Relaxed structures: Li5VP2O9

Biaxial strain was applied to Li5VP2O9 in the (100) plane. Positive strain is tensile. Indices refer to the conventional cell of the ordered crystal (I4/mcm). The atoms and the rest of the lattice relaxed, so that the only stress is the imposed one.

Li5VP2O9 (I4/mcm), -0.5% biaxial strain in the (100) plane, spin-polarized, relaxed in PBE (VASP):
{"group": "Ibam", "cell": {"a": 9.254, "b": 9.329, "c": 7.844}, "sites": [["Li", "4b", 0, 0.5, 0.25], ["Li", "8f", 0.2251, 0, 0.25], ["Li", "8g", 0, 0.2249, 0.25], ["O", "4a", 0, 0, 0.25], ["O", "8j", 0.1251, 0.1817, 0], ["O", "8j", 0.1819, 0.1266, 0.5], ["O", "16k", 0.1401, 0.3599, 0.3385], ["P", "8j", 0.2075, 0.2926, 0.5], ["V", "4c", 0, 0, 0]]}

Li5VP2O9 (I4/mcm), +0.5% biaxial strain in the (100) plane, spin-polarized, relaxed in PBE (VASP):
{"group": "Ibam", "cell": {"a": 9.272, "b": 9.347, "c": 7.922}, "sites": [["Li", "4b", 0, 0.5, 0.25], ["Li", "8f", 0.225, 0, 0.25], ["Li", "8g", 0, 0.2249, 0.25], ["O", "4a", 0, 0, 0.25], ["O", "8j", 0.1263, 0.1807, 0.5], ["O", "8j", 0.1808, 0.1277, 0], ["O", "16k", 0.1396, 0.3605, 0.1604], ["P", "8j", 0.2066, 0.2935, 0], ["V", "4c", 0, 0, 0]]}

Li5VP2O9 (I4/mcm), +1% biaxial strain in the (100) plane, spin-polarized, relaxed in PBE (VASP):
{"group": "Ibam", "cell": {"a": 9.244, "b": 9.393, "c": 7.962}, "sites": [["Li", "4b", 0, 0.5, 0.25], ["Li", "8f", 0.2251, 0, 0.25], ["Li", "8g", 0, 0.2249, 0.25], ["O", "4a", 0, 0, 0.25], ["O", "8j", 0.1262, 0.18, 0.5], ["O", "8j", 0.1804, 0.129, 0], ["O", "16k", 0.1393, 0.3607, 0.1598], ["P", "8j", 0.2062, 0.294, 0], ["V", "4c", 0, 0, 0]]}

Li5VP2O9 (I4/mcm), +1% biaxial strain in the (100) plane, other dimensions held, spin-polarized, relaxed in PBE (VASP):
{"group": "Ibam", "cell": {"a": 9.3, "b": 9.393, "c": 7.962}, "sites": [["Li", "4b", 0, 0.5, 0.25], ["Li", "8f", 0.2252, 0, 0.25], ["Li", "8g", 0, 0.2251, 0.25], ["O", "4a", 0, 0, 0.25], ["O", "8j", 0.1276, 0.1793, 0.5], ["O", "8j", 0.1796, 0.1294, 0], ["O", "16k", 0.139, 0.361, 0.1599], ["P", "8j", 0.2058, 0.2944, 0], ["V", "4c", 0, 0, 0]]}
